Relaxed structures: Ga2Te5

Films of Ga2Te5 with (101) faces were cut to different thicknesses. Each has the bulk's composition, and bare surfaces. The in-plane lattice was held at the bulk's, and all atoms relaxed.

The (101) surface of Ga2Te5 (I4/m), 5.1 Å film, relaxed in HSE06 (VASP):
7
Lattice="6.6806 0.0194 0 -1.8087 6.4311 0 0 0 16.3866" pbc="T T F"
Te 2.515 1.384 6.403
Te 4.139 5.221 7.003
Ga 4.436 0.709 8.04
Te 1.838 3.677 8.193
Ga 1.049 0.214 8.347
Te -0.463 2.133 9.384
Te 1.161 5.97 9.983

The (101) surface of Ga2Te5 (I4/m), 5.1 Å film, relaxed in PBEsol (GPAW):
7
Lattice="6.509 0.0012 0 -1.7793 6.2611 0 0 0 16.3866" pbc="T T F"
Te 2.399 1.321 6.362
Te 4.082 5.011 6.977
Ga 4.326 0.667 7.987
Te 1.781 3.572 8.193
Ga 1.015 0.216 8.4
Te -0.52 2.133 9.41
Te 1.163 5.823 10.024

The (101) surface of Ga2Te5 (I4/m), 5.1 Å film, relaxed in r2SCAN (VASP):
7
Lattice="6.7163 0.0294 0 -1.8089 6.4682 0 0 0 16.3866" pbc="T T F"
Te 2.532 1.381 6.397
Te 4.184 5.258 7.017
Ga 4.46 0.71 8.037
Te 1.853 3.702 8.193
Ga 1.055 0.226 8.349
Te -0.477 2.146 9.37
Te 1.175 6.024 9.989

The (101) surface of Ga2Te5 (I4/m), 10.3 Å film, relaxed in HSE06 (VASP):
14
Lattice="6.6806 0.0194 0 -1.8087 6.4311 0 0 0 21.5287" pbc="T T F"
Te 2.497 1.346 6.109
Te 4.129 5.025 7.158
Ga 4.402 0.666 7.627
Te 1.781 3.362 7.89
Te 5.942 2.122 9.146
Ga -1.539 6.113 9.359
Te 1.02 5.964 9.797
Te 4.493 5.067 11.732
Ga 0.372 4.898 12.17
Te 1.381 2.478 12.383
Te 5.542 1.238 13.639
Ga 2.92 3.934 13.901
Te 1.385 6.005 14.371
Te 4.826 3.254 15.42

The (101) surface of Ga2Te5 (I4/m), 10.3 Å film, relaxed in PBEsol (GPAW):
14
Lattice="6.509 0.0012 0 -1.7793 6.2611 0 0 0 21.5287" pbc="T T F"
Te 2.303 1.284 6.243
Te 4.142 4.924 7.134
Ga 4.334 0.693 7.617
Te 1.728 3.402 8.043
Te 5.757 2.185 9.252
Ga -1.427 6.048 9.342
Te 1.112 5.891 9.92
Te 4.232 4.825 11.609
Ga 0.261 4.667 12.186
Te 1.365 2.27 12.277
Te 5.394 1.053 13.486
Ga 2.789 3.763 13.912
Te 1.202 5.792 14.394
Te 4.82 3.171 15.285

The (101) surface of Ga2Te5 (I4/m), 10.3 Å film, relaxed in r2SCAN (VASP):
14
Lattice="6.7163 0.0294 0 -1.8089 6.4682 0 0 0 21.5287" pbc="T T F"
Te 2.529 1.341 6.109
Te 4.158 5.066 7.156
Ga 4.415 0.659 7.65
Te 1.786 3.38 7.895
Te 5.965 2.134 9.158
Ga -1.535 6.151 9.349
Te 1.032 5.994 9.795
Te 4.527 5.113 11.734
Ga 0.378 4.927 12.179
Te 1.403 2.505 12.371
Te 5.583 1.259 13.633
Ga 2.954 3.979 13.878
Te 1.401 6.041 14.373
Te 4.839 3.298 15.42

The (101) surface of Ga2Te5 (I4/m), 15.4 Å film, relaxed in HSE06 (VASP):
21
Lattice="6.6806 0.0194 0 -1.8087 6.4311 0 0 0 26.6708" pbc="T T F"
Te 2.548 1.346 6.059
Te 4.191 5.035 7.1
Ga 4.459 0.665 7.565
Te 1.855 3.385 7.824
Te 5.99 2.128 9.077
Ga -1.509 6.112 9.343
Te 1.056 5.957 9.748
Te 4.405 4.984 11.609
Ga 0.331 4.802 12.045
Te 1.267 2.35 12.4
Te 5.485 0.923 13.335
Te 1.213 5.907 14.271
Ga 2.149 3.455 14.626
Te 4.755 3.293 15.062
Te 1.424 2.299 16.922
Ga 3.989 2.145 17.328
Te 3.17 6.148 17.594
Te 0.625 4.872 18.846
Ga -0.171 1.161 19.106
Te 4.97 3.242 19.571
Te 1.741 0.48 20.612

The (101) surface of Ga2Te5 (I4/m), 15.4 Å film, relaxed in PBEsol (GPAW):
21
Lattice="6.509 0.0012 0 -1.7793 6.2611 0 0 0 26.6708" pbc="T T F"
Te 2.338 1.318 6.226
Te 4.179 4.95 7.131
Ga 4.38 0.724 7.581
Te 1.764 3.433 8.026
Te 5.79 2.197 9.238
Ga -1.449 6.024 9.398
Te 1.119 5.945 9.874
Te 4.206 4.77 11.596
Ga 0.296 4.66 12.075
Te 1.317 2.236 12.331
Te 5.341 0.883 13.335
Te 1.077 5.79 14.34
Ga 2.098 3.366 14.596
Te 4.698 3.257 15.075
Te 1.276 2.081 16.797
Ga 3.844 2.002 17.273
Te 3.114 5.831 17.432
Te 0.63 4.593 18.645
Ga -0.206 1.04 19.089
Te 4.724 3.077 19.54
Te 1.836 0.447 20.444

The (101) surface of Ga2Te5 (I4/m), 15.4 Å film, relaxed in r2SCAN (VASP):
21
Lattice="6.7163 0.0294 0 -1.8089 6.4682 0 0 0 26.6708" pbc="T T F"
Te 2.586 1.334 6.049
Te 4.233 5.07 7.08
Ga 4.49 0.655 7.563
Te 1.867 3.398 7.821
Te 6.028 2.132 9.071
Ga -1.492 6.14 9.314
Te 1.08 5.99 9.73
Te 4.456 5.017 11.587
Ga 0.348 4.833 12.036
Te 1.285 2.377 12.395
Te 5.515 0.936 13.335
Te 1.221 5.935 14.276
Ga 2.157 3.479 14.635
Te 4.765 3.324 15.084
Te 1.426 2.322 16.941
Ga 3.998 2.172 17.357
Te 3.193 6.209 17.6
Te 0.639 4.913 18.85
Ga -0.176 1.188 19.107
Te 4.989 3.271 19.591
Te 1.728 0.509 20.621

The (101) surface of Ga2Te5 (I4/m), 20.6 Å film, relaxed in HSE06 (VASP):
28
Lattice="6.6806 0.0194 0 -1.8087 6.4311 0 0 0 31.8129" pbc="T T F"
Te 2.584 1.321 5.979
Te 4.227 5.011 7.019
Ga 4.494 0.64 7.488
Te 1.893 3.361 7.742
Te 6.027 2.101 8.999
Ga -1.473 6.085 9.263
Te 1.092 5.934 9.671
Te 4.444 4.952 11.53
Ga 0.369 4.775 11.969
Te 1.309 2.33 12.334
Te 5.533 0.896 13.251
Te 1.25 5.884 14.195
Ga 2.166 3.427 14.588
Te 4.779 3.241 14.992
Te 1.348 2.262 16.821
Ga 3.961 2.076 17.225
Te 3.068 6.05 17.618
Te 0.593 4.607 18.562
Te 4.817 3.173 19.478
Ga 5.758 0.728 19.844
Te 1.682 0.55 20.283
Te 3.226 6 22.142
Ga -0.89 5.829 22.55
Te 0.1 3.401 22.814
Te 4.234 2.142 24.07
Ga 1.632 4.862 24.325
Te 1.9 0.492 24.794
Te 3.542 4.182 25.834

The (101) surface of Ga2Te5 (I4/m), 20.6 Å film, relaxed in PBEsol (GPAW):
28
Lattice="6.509 0.0012 0 -1.7793 6.2611 0 0 0 31.8129" pbc="T T F"
Te 2.317 1.314 6.224
Te 4.158 4.948 7.127
Ga 4.36 0.723 7.58
Te 1.744 3.429 8.025
Te 5.773 2.192 9.238
Ga -1.466 6.019 9.393
Te 1.101 5.941 9.87
Te 4.199 4.758 11.592
Ga 0.29 4.658 12.077
Te 1.315 2.238 12.328
Te 5.345 0.874 13.318
Te 1.083 5.776 14.342
Ga 2.08 3.333 14.623
Te 4.702 3.275 15.015
Te 1.253 2.062 16.798
Ga 3.875 2.004 17.19
Te 3.093 5.822 17.471
Te 0.61 4.463 18.495
Te 4.64 3.099 19.484
Ga 5.664 0.679 19.736
Te 1.756 0.579 20.221
Te 3.075 5.657 21.943
Ga -0.867 5.578 22.42
Te 0.182 3.145 22.575
Te 4.211 1.908 23.788
Ga 1.595 4.614 24.233
Te 1.797 0.389 24.686
Te 3.638 4.023 25.588

The (101) surface of Ga2Te5 (I4/m), 20.6 Å film, relaxed in r2SCAN (VASP):
28
Lattice="6.7163 0.0294 0 -1.8089 6.4682 0 0 0 31.8129" pbc="T T F"
Te 2.616 1.324 5.994
Te 4.263 5.054 7.028
Ga 4.522 0.644 7.504
Te 1.897 3.386 7.771
Te 6.059 2.115 9.019
Ga -1.463 6.122 9.266
Te 1.111 5.98 9.676
Te 4.491 4.982 11.529
Ga 0.384 4.806 11.971
Te 1.329 2.358 12.329
Te 5.566 0.912 13.261
Te 1.261 5.911 14.208
Ga 2.184 3.451 14.589
Te 4.8 3.285 15.001
Te 1.367 2.261 16.812
Ga 3.983 2.094 17.224
Te 3.097 6.103 17.605
Te 0.601 4.634 18.552
Te 4.839 3.188 19.484
Ga 5.784 0.739 19.842
Te 1.676 0.563 20.284
Te 3.248 6.034 22.137
Ga -0.895 5.862 22.547
Te 0.109 3.431 22.794
Te 4.27 2.16 24.042
Ga 1.645 4.902 24.309
Te 1.904 0.492 24.784
Te 3.552 4.221 25.819
